Relaxed structures: Ga7AlP6Sb2

Biaxial strain was applied to Ga7AlP6Sb2 in the (001) plane. Positive strain is tensile. Indices refer to the conventional cell of the ordered crystal (Pm). The atoms and the rest of the lattice relaxed, so that the only stress is the imposed one.

Ga7AlP6Sb2 (Pm), -1% biaxial strain in the (001) plane, relaxed in PBEsol (VASP):
{"group": "Pm", "cell": {"a": 9.363, "b": 3.911, "c": 9.529, "beta": 92.88}, "sites": [["Al", "1a", 0.1718, 0, 0.8142], ["Ga", "1a", 0.0785, 0, 0.4122], ["Ga", "1a", 0.5795, 0, 0.9139], ["Ga", "1a", 0.6717, 0, 0.3158], ["Ga", "1b", 0.3476, 0.5, 0.1835], ["Ga", "1b", 0.4001, 0.5, 0.5881], ["Ga", "1b", 0.8465, 0.5, 0.6825], ["Ga", "1b", 0.9001, 0.5, 0.0887], ["P", "1a", 0.3986, 0, 0.7274], ["P", "1a", 0.4845, 0, 0.1436], ["P", "1a", 0.8964, 0, 0.2272], ["P", "1a", 0.9833, 0, 0.6416], ["P", "1b", 0.225, 0.5, 0.3985], ["P", "1b", 0.7255, 0.5, 0.8987], ["Sb", "1b", 0.1478, 0.5, 0.985], ["Sb", "1b", 0.6472, 0.5, 0.4829]]}

Ga7AlP6Sb2 (Pm), -2% biaxial strain in the (001) plane, relaxed in PBEsol (VASP):
{"group": "Pm", "cell": {"a": 9.268, "b": 3.872, "c": 9.601, "beta": 92.9}, "sites": [["Al", "1a", 0.1711, 0, 0.8141], ["Ga", "1a", 0.0779, 0, 0.4122], ["Ga", "1a", 0.5789, 0, 0.9141], ["Ga", "1a", 0.6711, 0, 0.3157], ["Ga", "1b", 0.3471, 0.5, 0.184], ["Ga", "1b", 0.3996, 0.5, 0.5883], ["Ga", "1b", 0.846, 0.5, 0.683], ["Ga", "1b", 0.8996, 0.5, 0.0888], ["P", "1a", 0.399, 0, 0.7276], ["P", "1a", 0.4851, 0, 0.1429], ["P", "1a", 0.8967, 0, 0.2274], ["P", "1a", 0.984, 0, 0.6407], ["P", "1b", 0.2258, 0.5, 0.3983], ["P", "1b", 0.7263, 0.5, 0.8984], ["Sb", "1b", 0.1481, 0.5, 0.9853], ["Sb", "1b", 0.6475, 0.5, 0.4832]]}

Ga7AlP6Sb2 (Pm), -3% biaxial strain in the (001) plane, relaxed in PBEsol (VASP):
{"group": "Pm", "cell": {"a": 9.174, "b": 3.832, "c": 9.678, "beta": 92.91}, "sites": [["Al", "1a", 0.1706, 0, 0.8136], ["Ga", "1a", 0.0771, 0, 0.4125], ["Ga", "1a", 0.5781, 0, 0.9146], ["Ga", "1a", 0.6707, 0, 0.3152], ["Ga", "1b", 0.3463, 0.5, 0.1849], ["Ga", "1b", 0.3993, 0.5, 0.5883], ["Ga", "1b", 0.8453, 0.5, 0.6838], ["Ga", "1b", 0.8994, 0.5, 0.0887], ["P", "1a", 0.3997, 0, 0.7277], ["P", "1a", 0.4854, 0, 0.1423], ["P", "1a", 0.8974, 0, 0.2273], ["P", "1a", 0.9845, 0, 0.6399], ["P", "1b", 0.2264, 0.5, 0.3984], ["P", "1b", 0.727, 0.5, 0.8985], ["Sb", "1b", 0.1488, 0.5, 0.9853], ["Sb", "1b", 0.648, 0.5, 0.4832]]}

Ga7AlP6Sb2 (Pm), -3% biaxial strain in the (001) plane, other dimensions held, relaxed in PBEsol (VASP):
{"group": "Pm", "cell": {"a": 9.174, "b": 3.832, "c": 9.457, "beta": 92.78}, "sites": [["Al", "1a", 0.1714, 0, 0.8136], ["Ga", "1a", 0.0775, 0, 0.4119], ["Ga", "1a", 0.5785, 0, 0.914], ["Ga", "1a", 0.6715, 0, 0.3153], ["Ga", "1b", 0.3473, 0.5, 0.1848], ["Ga", "1b", 0.3992, 0.5, 0.588], ["Ga", "1b", 0.8461, 0.5, 0.6838], ["Ga", "1b", 0.8995, 0.5, 0.0883], ["P", "1a", 0.4, 0, 0.7273], ["P", "1a", 0.4846, 0, 0.143], ["P", "1a", 0.8975, 0, 0.2269], ["P", "1a", 0.9834, 0, 0.6405], ["P", "1b", 0.2251, 0.5, 0.3987], ["P", "1b", 0.7258, 0.5, 0.8988], ["Sb", "1b", 0.1488, 0.5, 0.9855], ["Sb", "1b", 0.6479, 0.5, 0.4836]]}
